Relaxed structures: Pt2GeSi

Films of Pt2GeSi with (010) faces were cut to different thicknesses. Each has the bulk's composition, and bare surfaces. Indices refer to the conventional cell of the ordered crystal (P21/m). The in-plane lattice was held at the bulk's, and all atoms relaxed.

The (010) surface of Pt2GeSi (P21/m), 3.7 Å film, relaxed in PBE (GPAW):
8
Lattice="6.1398 0.0032 0 -0.0281 5.7347 0 0 0 14.838" pbc="T T F"
Ge -0.022 4.301 5.914
Si 3.063 1.435 6.23
Pt 4.628 0.004 7.416
Pt 1.498 2.867 7.415
Pt 4.614 2.871 7.423
Pt 1.484 5.734 7.422
Si 3.048 4.302 8.608
Ge -0.006 1.434 8.924

The (010) surface of Pt2GeSi (P21/m), 5.5 Å film, relaxed in PBE (GPAW):
12
Lattice="6.1398 0.0032 0 -0.0281 5.7347 0 0 0 16.676" pbc="T T F"
Ge 0.396 3.921 6.415
Pt 4.834 0.025 6.717
Si 2.688 1.066 6.651
Pt 4.224 2.922 6.681
Ge 5.661 1.776 8.338
Pt 1.824 2.848 8.338
Si 3.516 4.582 8.338
Pt 1.259 5.695 8.338
Pt 4.834 0.025 9.959
Si 2.688 1.066 10.025
Pt 4.224 2.922 9.995
Ge 0.396 3.921 10.261

The (010) surface of Pt2GeSi (P21/m), 7.4 Å film, relaxed in PBE (GPAW):
16
Lattice="6.1398 0.0032 0 -0.0281 5.7347 0 0 0 18.514" pbc="T T F"
Ge 0.487 3.899 6.283
Si 2.803 1.107 6.652
Pt 4.319 2.978 6.732
Pt 4.92 0.033 6.776
Pt 1.324 5.716 8.204
Pt 1.904 2.852 8.291
Ge 5.683 1.784 8.394
Si 3.579 4.632 8.395
Si 2.533 1.106 10.119
Ge 0.429 3.954 10.12
Pt 4.207 2.885 10.223
Pt 4.787 0.022 10.31
Pt 1.192 5.705 11.738
Pt 1.792 2.76 11.782
Si 3.309 4.631 11.862
Ge 5.624 1.839 12.231
